Hexagonal TaNb5P6 from first principles

TaNb5P6 was derived from TaN (P-62m) by replacing 83.3% of the Ta by Nb in an ordered pattern, then replacing N by P.

How was it computed?
r2SCAN: meta-GGA DFT (VASP), gave the structure
PBEsol: plane-wave DFT (VASP), relaxed for itself
MACE-MPA-0: machine-learned potential, relaxed for itself
LDA: plane-wave DFT (Quantum ESPRESSO), at the r2SCAN geometry

Computing times, on virtual CPUs of a shared server
Method | k-points | One run
r2SCAN (VASP) | 6×6×5 | not given
r2SCAN (GPAW) | 6×6×5 | 8.5 min on 8 CPUs
PBEsol (VASP) | 6×6×5 | not given
SCAN (VASP) | 6×6×5 | not given
MACE-MPA-0 | n/a | under 1 s on 1 CPU
One run is the wall time to compute the 12-atom cell from scratch, at fixed geometry with those k-points, plus any analysis of its bands, orbitals and charges, which differs between methods.

A machine-learned potential finds that this structure, once disturbed, distorts and gains at least 555 meV per atom. The density of states is a broadened average over interpolated bands, and can be 20% or more from the value at the Fermi level itself. The orbitals' densities at the program's own Fermi level add up to more than the r2SCAN density of states. Two such values in three are over 10% too low, and some by half. The formation energy's elemental references include orthorhombic P.

What does the calculation predict?
Property | r2SCAN | PBEsol | MACE-MPA-0 | LDA
Formation energy (eV/atom) | −0.559 | −0.501 | −0.423 | n/a
Volume per atom (Å³) | 18.03 | 17.59 | 17.92 | n/a
Density of states within 0.4 eV of E_F (states/eV per atom) | 0.38 | 0.41 | n/a | 0.43

It has no band gap in r2SCAN, and the states at the Fermi level are mainly Nb d.

What is known of its stability?
At 0 K, MACE-MPA-0 finds it unstable, with imaginary vibration at the zone centre (down to 77i cm⁻¹).

Where are the atoms?
The crystal is hexagonal, P-6 (No. 174), with a = 6.181 Å, c = 6.539 Å. Its sites are P 6l (0.3872, 0.0006, 0.251); Nb 2g (0, 0, 0.285), 1c (1/3, 2/3, 0), 1d (1/3, 2/3, 1/2), 1e (2/3, 1/3, 0); Ta 1f (2/3, 1/3, 1/2).